Tetragonal HfTaZn2 from first principles

HfTaZn2 was built from HfTaAl2 (P4/mmm) by replacing Al by Zn.

r2SCAN: meta-GGA DFT (our DFT code), gave the structure
PBEsol: plane-wave DFT (our DFT code), relaxed for itself

Computing times, on virtual CPUs of a shared AMD EPYC server
Method | k-points | One run
r2SCAN (our DFT code) | 9×9×9 | 30 s on 1 CPU
PBEsol (our DFT code) | 9×9×9 | 24 s on 1 CPU
SCAN (VASP) | 9×9×9 | not given
OFR2 (VASP) | 9×9×9 | not given
HSE06 (our DFT code) | 7×7×7 | 52 s on 2 CPUs
HSE12 (our DFT code) | 7×7×7 | 50 s on 2 CPUs
One run is the wall time to compute the 4-atom cell from scratch, at fixed geometry with those k-points, plus any analysis of its bands, orbitals and charges, which differs between methods.

The plasma energy is the unscreened one, from the bands' slopes on the Fermi surface, which was sampled on a fine grid of its own, and not on the k-mesh. It is not the plasmon's energy, which is shifted by transitions between bands. Among metals that have been measured, Drude fits to optical data mostly come within 10% of such values for simple and noble metals. They are up to about 40% lower for transition metals and their compounds, and lower still for strongly correlated ones. The mean over directions is a root mean square. Spin-orbit coupling can matter with Hf and Ta: in tests on metals with 5d elements, it lowered the plasma energy by 5% typically and 17% at most. The product ρλ of resistivity and mean free path follows from the Fermi surface alone, which was sampled on a fine grid of its own, and not on the k-mesh. It assumes one mean free path λ for all electrons, and gives neither ρ nor λ by itself. The smaller it is, the less resistivity a thin film's or wire's surfaces add. As a guide to real films it is rough: among metals that have been measured, fits to resistivity against thickness match it for some, and are larger for most, at times tenfold. The mean over directions is a harmonic one, and can be far from the value in any one direction: here the values in the basal plane and along c differ by a factor of up to 2.6. Spin-orbit coupling can matter with Hf and Ta: in tests on W and Pt, it raised ρλ by 10 to 25%.

The crystal is tetragonal (P4/mmm). Its primitive cell in extended XYZ format, in Å:
4
Lattice="4.1359 0 0 0 4.1359 0 0 0 3.8956" pbc="T T T"
Zn 0 2.068 1.948
Zn 2.068 0 1.948
Hf 0 0 0
Ta 2.068 2.068 0

Property | r2SCAN | PBEsol
Formation energy (eV/atom) | −0.080 | −0.070
Volume per atom (Å³) | 16.66 | 16.32
Drude plasma energy (mean over directions), in eV | 4.96 | 5.04
Resistivity times mean free path, ρλ (mean over directions), in 10⁻¹⁶ Ω m² | 11.40 | 10.47

It has no band gap in r2SCAN, and the states at the Fermi level are mainly Ta d and Hf d. It has none in HSE06 or HSE12 either.

At 0 K, PBEsol finds no imaginary vibration in a supercell of 108 atoms.